VSnS3Se (P21/m)

The starting structure is that of SnS2 (P-3m1), with 1/4 of the S replaced by Se and 1/2 of the Sn replaced by V in one ordered arrangement.

Method
We optimised the atoms and lattice with plane-wave PBE+D3(BJ) in our DFT code, keeping the symmetry. We then ran r2SCAN (VASP) and LDA (VASP) on the result.

Computing times, on virtual CPUs of a shared Intel Xeon (Granite Rapids) server
Method | k-points | One run
PBE+D3(BJ) (our DFT code) | 5×9×3 | 2.3 min on 4 CPUs
LDA (VASP) | 5×9×3 | not given
r2SCAN (VASP) | 5×9×3 | not given
One run is the wall time to compute the 12-atom cell from scratch, at fixed geometry with those k-points, plus any analysis of its bands, orbitals and charges, which differs between methods.

The density of states is a broadened average over interpolated bands, and can be 20% or more from the value at the Fermi level itself. The formation energy's elemental references include the S8 molecule. Bulk VSnS3Se was computed with parallel spins. At its relaxed geometry under PBE+D3(BJ), the lower of two antiparallel starts ends within 15 meV per magnetic atom, so the true order is left open.

Properties
Property | PBE+D3(BJ) | r2SCAN | LDA
Formation energy (eV/atom) | −0.593 | n/a | n/a
Spin moment per atom (μB) | 0.14 | 0.18 | 0.07
Volume per atom (Å³) | 20.39 | n/a | n/a
Density of states within 0.4 eV of E_F (states/eV per atom) | 0.57 | 0.49 | 0.62

It has no band gap in PBE+D3(BJ), and the states at the Fermi level are mainly V d and S p.

Structure
The crystal is monoclinic (P21/m). Its primitive cell in POSCAR format:
VSnS3Se
1.0
6.3735 0 -0.0852
0 3.4716 0
-0.1748 0 11.062
S V Se Sn
6 2 2 2
Direct
0.1037 0.75 0.3753
0.8963 0.25 0.6247
0.6051 0.25 0.8685
0.3949 0.75 0.1315
0.5557 0.25 0.3859
0.4443 0.75 0.6141
0.7478 0.75 0.7459
0.2522 0.25 0.2541
0.0601 0.75 0.8869
0.9399 0.25 0.1131
0.7427 0.75 0.2604
0.2573 0.25 0.7396